In2Ga6As2Bi5Sb (Fmm2)

In2Ga6As2Bi5Sb was derived from InAl3PSb3 (Pmm2; itself made from AlSb by substitution) by replacing P by As, then replacing Al by Ga, then replacing 83.3% of the Sb by Bi in an ordered pattern.

r2SCAN: meta-GGA DFT (VASP), gave the structure
PBEsol: plane-wave DFT (GPAW), relaxed for itself
PET-OMAD-S: machine-learned potential, relaxed for itself

Computing times, on virtual CPUs of a shared Intel Xeon server
Method | k-points | One run
r2SCAN (VASP) | 5×5×5 | not given
r2SCAN (GPAW) | 5×5×5 | 85 min on 8 CPUs
PBEsol (GPAW) | 5×5×5 | 6.5 min on 8 CPUs
HSE06 (VASP) | 3×3×3 | not given
PET-OMAD-S | n/a | under 1 s on 1 CPU
One run is the wall time to compute the 16-atom cell from scratch, at fixed geometry with those k-points, plus any analysis of its bands, orbitals and charges, which differs between methods.

The density of states is a broadened average over interpolated bands, and can be 20% or more from the value at the Fermi level itself.

data_In2Ga6As2Bi5Sb
_symmetry_space_group_name_H-M 'Fmm2'
_symmetry_Int_Tables_number 42
_cell_length_a 8.816
_cell_length_b 8.833
_cell_length_c 25.192
_cell_angle_alpha 90
_cell_angle_beta 90
_cell_angle_gamma 90
loop_
_atom_site_label
_atom_site_fract_x
_atom_site_fract_y
_atom_site_fract_z
Ga1 0.2546 0 0.2558
Ga2 0.2525 0 0.4877
Ga3 0 0.2476 0.3832
As1 0 0 0.9344
As2 0 0 0.4362
In1 0 0.2546 0.1234
Bi1 0 0 0.194
Sb1 0 0 0.6943
Bi2 0.25 0.25 0.0509
Bi3 0.25 0.25 0.3195

Method | Formation energy (eV/atom) | Volume per atom (Å³) | Bulk modulus (GPa) | Density of states within 0.4 eV of E_F (states/eV per atom)
r2SCAN | −0.105 | 30.65 | n/a | 0.09
PBEsol | −0.020 | 30.32 | n/a | 0.13
PET-OMAD-S | −0.005 | 30.29 | 43 | n/a

It has no band gap in r2SCAN.

At 0 K, PET-OMAD-S finds no imaginary vibration in a supercell of 64 atoms.